Mn3ZnCo2Ga2N2 (Fmmm)

Mn3ZnCo2Ga2N2 was built from Mn2CoGaN (P4/mmm; itself made from Mn3GaN by substitution) by replacing 25% of the Mn by Zn in an ordered pattern.

VASP relaxed the cell in PBE, with PBE PAW potentials (N, Mn_pv, Co, Zn, Ga_d), a 520 eV cutoff, Gaussian smearing of 0.1 eV. That geometry also served for PBEsol (GPAW). A copy was also relaxed with the machine-learned potential PET-OMat-S.

Computing times, on virtual CPUs of a shared server
Method | k-points | One run
PBE (VASP) | 8×8×8 | not given
PBEsol (GPAW) | 8×8×8 | 22 min on 8 CPUs
PET-OMat-S | n/a | under 1 s on 1 CPU
One run is the wall time to compute the 10-atom cell from scratch, at fixed geometry with those k-points, plus any analysis of its bands, orbitals and charges, which differs between methods.

A machine-learned potential finds that this structure, once disturbed, distorts and gains at least 35 meV per atom. The density of states is a broadened average over interpolated bands, and can be 20% or more from the value at the Fermi level itself. The formation energy's elemental references include antiferromagnetic fcc Mn. The spins were started parallel, and another order may lie lower.

{"space_group": "Fmmm (No. 69)", "abc_angstrom": [7.565, 7.631, 7.91], "angles": [90, 90, 90], "sites": [["N", "8i", 0, 0, 0.2611], ["Zn", "4a", 0, 0, 0], ["Mn", "4b", 0, 0, 0.5], ["Mn", "8c", 0, 0.25, 0.25], ["Co", "8d", 0.25, 0, 0.25], ["Ga", "8e", 0.25, 0.25, 0]]}

At 0 K, PET-OMat-S finds it unstable, with imaginary vibration at the zone centre (down to 113i cm⁻¹).

Property | Method and value
Formation energy (eV/atom) | PET-OMat-S gives −0.137
Spin moment per atom (μB) | PBEsol gives 0.45
Volume per atom (Å³) | PET-OMat-S gives 11.32
Bulk modulus (GPa) | PET-OMat-S gives 117
Density of states within 0.4 eV of E_F (states/eV per atom) | PBEsol gives 0.84

Local-orbital PBE in the program CP2K has no result, as it didn't converge within the allowed steps.